Relaxed structures: Cd2SnO4

In Cd2SnO4, one Cd atom in 8 was replaced by Ga or Ag. All runs used one cell of 28 atoms, in which the atoms and the lattice relaxed.

Cd2SnO4 (Pbam), relaxed in r2SCAN+D3(BJ):
{"group": "Pbam", "cell": {"a": 5.574, "b": 9.883, "c": 3.19}, "sites": [["Cd", "4g", 0.0605, 0.3234, 0], ["O", "4g", 0.2346, 0.0409, 0], ["O", "4h", 0.1359, 0.8076, 0.5], ["Sn", "2b", 0, 0, 0.5]]}

Ga substituting for Cd in Cd2SnO4 (Pbam), 1 in 8, relaxed in r2SCAN:
28
Lattice="0 0 6.406 5.5033 0.0376 3.203 0.0683 10.0509 0" pbc="T T T"
O 1.731 3.209 1.381
Sn 0.006 0.011 1.59
O 0.863 8.176 1.638
O 1.235 0.54 3.203
Cd 3.016 1.773 3.203
Cd 0.35 3.22 3.203
O 4.139 4.36 3.203
O 1.575 5.416 3.203
Cd 5.289 6.869 3.203
Cd 2.536 8.265 3.203
O 4.272 9.659 3.203
O 4.785 2.017 4.642
Sn 0.006 0.011 4.816
Sn 2.797 5.022 4.83
O 3.659 6.893 4.776
O 0.863 8.176 4.768
O 1.731 3.209 5.025
O 1.3 0.426 6.406
Cd 3.066 1.835 6.406
Ga 0.214 3.077 6.406
O 4.059 4.521 6.406
O 1.619 5.676 6.406
Cd 5.293 6.817 6.406
Cd 2.538 8.251 6.406
O 4.249 9.79 6.406
Sn 2.797 5.022 7.982
O 3.659 6.893 8.036
O 4.785 2.017 8.17

Ga substituting for Cd in Cd2SnO4 (Pbam), 1 in 8, relaxed in PBEsol:
28
Lattice="0 0 6.3999 5.5092 -0.0076 3.1999 -0.0134 9.9459 0" pbc="T T T"
O 1.858 3.046 1.449
Sn 0.031 0.039 1.583
O 0.737 8.044 1.621
O 1.305 0.462 3.2
Cd 3.067 1.782 3.2
Cd 0.31 3.2 3.2
O 4.085 4.364 3.2
O 1.457 5.292 3.2
Cd 5.188 6.741 3.2
Cd 2.429 8.194 3.2
O 4.193 9.574 3.2
O 4.87 2.033 4.622
Sn 0.031 0.039 4.817
Sn 2.736 4.928 4.81
O 3.49 6.841 4.798
O 0.737 8.044 4.779
O 1.858 3.046 4.951
O 1.363 0.349 6.4
Cd 3.104 1.775 6.4
Ga 0.314 3.226 6.4
O 4.034 4.544 6.4
O 1.311 5.221 6.4
Cd 5.194 6.696 6.4
Cd 2.455 8.212 6.4
O 4.191 9.705 6.4
Sn 2.736 4.928 7.99
O 3.49 6.841 8.002
O 4.87 2.033 8.178

Ga substituting for Cd in Cd2SnO4 (Pbam), 1 in 8, relaxed in r2SCAN+D3(BJ):
28
Lattice="0 0 6.3859 5.491 0.0361 3.193 0.0657 9.9914 0" pbc="T T T"
O 1.744 3.176 1.382
Sn 0.005 0.011 1.585
O 0.85 8.118 1.631
O 1.238 0.528 3.193
Cd 3.011 1.771 3.193
Cd 0.351 3.203 3.193
O 4.137 4.346 3.193
O 1.565 5.378 3.193
Cd 5.268 6.821 3.193
Cd 2.52 8.222 3.193
O 4.256 9.607 3.193
O 4.782 2.013 4.629
Sn 0.005 0.011 4.801
Sn 2.79 4.991 4.813
O 3.636 6.863 4.763
O 0.85 8.118 4.755
O 1.744 3.176 5.004
O 1.301 0.419 6.386
Cd 3.067 1.819 6.386
Ga 0.224 3.07 6.386
O 4.055 4.504 6.386
O 1.596 5.616 6.386
Cd 5.273 6.772 6.386
Cd 2.525 8.206 6.386
O 4.236 9.729 6.386
Sn 2.79 4.991 7.959
O 3.636 6.863 8.009
O 4.782 2.013 8.143

Ga substituting for Cd in Cd2SnO4 (Pbam), 1 in 8, relaxed in HSE06:
28
Lattice="0 0 6.4061 5.4896 0.034 3.203 0.0612 10.1062 0" pbc="T T T"
O 1.665 3.258 1.374
Sn 0.011 0.023 1.592
O 0.898 8.265 1.64
O 1.202 0.605 3.203
Cd 3.012 1.741 3.203
Cd 0.34 3.24 3.203
O 4.085 4.33 3.203
O 1.579 5.464 3.203
Cd 5.304 6.922 3.203
Cd 2.56 8.272 3.203
O 4.272 9.687 3.203
O 4.736 2.002 4.64
Sn 0.011 0.023 4.815
Sn 2.782 5.037 4.832
O 3.691 6.882 4.778
O 0.898 8.265 4.766
O 1.665 3.258 5.032
O 1.277 0.486 6.406
Cd 3.043 1.869 6.406
Ga 0.183 3.074 6.406
O 3.997 4.459 6.406
O 1.639 5.74 6.406
Cd 5.305 6.875 6.406
Cd 2.555 8.291 6.406
O 4.241 9.835 6.406
Sn 2.782 5.037 7.981
O 3.691 6.882 8.034
O 4.736 2.002 8.172

Ag substituting for Cd in Cd2SnO4 (Pbam), 1 in 8, spin-polarized, relaxed in r2SCAN:
28
Lattice="0 0 6.3757 5.5936 -0.0075 3.1879 -0.0134 9.9695 0" pbc="T T T"
O 2.01 3.083 1.576
Sn 2.777 5.008 1.595
O 0.745 8.058 1.606
Sn -0.007 9.957 1.595
O 1.314 0.428 3.188
Cd 3.136 1.807 3.188
Cd 0.303 3.282 3.188
O 4.036 4.542 3.188
O 1.444 5.389 3.188
Cd 5.255 6.667 3.188
Cd 2.466 8.228 3.188
O 4.266 9.602 3.188
O 4.833 1.909 4.789
O 2.01 3.083 4.8
Sn 2.777 5.008 4.78
O 3.565 6.912 4.762
O 0.745 8.058 4.77
Sn -0.007 9.957 4.781
O 1.33 0.36 6.376
Cd 3.127 1.74 6.376
Ag 0.423 2.969 6.376
O 4.082 4.582 6.376
O 1.537 5.498 6.376
Cd 5.245 6.745 6.376
Cd 2.441 8.167 6.376
O 4.26 9.586 6.376
O 4.833 1.909 7.963
O 3.565 6.912 7.99

Ag substituting for Cd in Cd2SnO4 (Pbam), 1 in 8, spin-polarized, relaxed in PBEsol:
28
Lattice="0 0 6.3752 5.5778 -0.0073 3.1876 -0.0132 9.9636 0" pbc="T T T"
O 2.006 3.067 1.572
Sn 2.769 5.006 1.596
O 0.738 8.041 1.607
Sn -0.006 9.951 1.594
O 1.325 0.417 3.188
Cd 3.128 1.806 3.188
Cd 0.304 3.283 3.188
O 4.039 4.544 3.188
O 1.424 5.369 3.188
Cd 5.237 6.659 3.188
Cd 2.456 8.229 3.188
O 4.238 9.617 3.188
O 4.828 1.926 4.784
O 2.006 3.067 4.803
Sn 2.769 5.006 4.78
O 3.551 6.921 4.759
O 0.738 8.041 4.768
Sn -0.006 9.951 4.781
O 1.343 0.343 6.375
Cd 3.123 1.736 6.375
Ag 0.433 2.953 6.375
O 4.083 4.595 6.375
O 1.518 5.482 6.375
Cd 5.228 6.738 6.375
Cd 2.432 8.162 6.375
O 4.231 9.603 6.375
O 4.828 1.926 7.966
O 3.551 6.921 7.991

Ag substituting for Cd in Cd2SnO4 (Pbam), 1 in 8, spin-polarized, relaxed in r2SCAN+D3(BJ):
28
Lattice="0 0 6.3578 5.581 -0.0077 3.1789 -0.0138 9.9132 0" pbc="T T T"
O 2.006 3.06 1.572
Sn 2.772 4.979 1.591
O 0.742 8.007 1.601
Sn -0.007 9.901 1.59
O 1.312 0.429 3.179
Cd 3.132 1.796 3.179
Cd 0.307 3.262 3.179
O 4.03 4.512 3.179
O 1.442 5.361 3.179
Cd 5.24 6.628 3.179
Cd 2.456 8.182 3.179
O 4.255 9.547 3.179
O 3.556 6.877 4.748
O 4.822 1.904 4.775
O 2.006 3.06 4.786
Sn 2.772 4.979 4.767
O 0.742 8.007 4.757
Sn -0.007 9.901 4.767
O 1.328 0.36 6.358
Cd 3.123 1.731 6.358
Ag 0.423 2.961 6.358
O 4.074 4.553 6.358
O 1.532 5.464 6.358
Cd 5.23 6.705 6.358
Cd 2.432 8.122 6.358
O 4.249 9.53 6.358
O 4.822 1.904 7.94
O 3.556 6.877 7.967

Ag substituting for Cd in Cd2SnO4 (Pbam), 1 in 8, spin-polarized, relaxed in HSE06:
28
Lattice="0 0 6.3609 5.5754 -0.0114 3.1804 -0.0203 10.017 0" pbc="T T T"
O 1.981 3.113 1.56
Sn 2.761 5.031 1.591
O 0.75 8.115 1.605
Sn -0.011 10.003 1.592
O 1.305 0.439 3.18
Cd 3.109 1.821 3.18
Cd 0.287 3.306 3.18
O 4.001 4.561 3.18
O 1.432 5.415 3.18
Cd 5.237 6.693 3.18
Cd 2.466 8.264 3.18
O 4.256 9.636 3.18
O 4.815 1.901 4.765
O 1.981 3.113 4.801
Sn 2.761 5.031 4.77
O 3.559 6.927 4.751
O 0.75 8.115 4.755
Sn -0.011 10.003 4.769
O 1.325 0.367 6.361
Cd 3.122 1.742 6.361
Ag 0.427 2.94 6.361
O 4.054 4.595 6.361
O 1.534 5.54 6.361
Cd 5.234 6.779 6.361
Cd 2.435 8.198 6.361
O 4.245 9.63 6.361
O 4.815 1.901 7.957
O 3.559 6.927 7.97
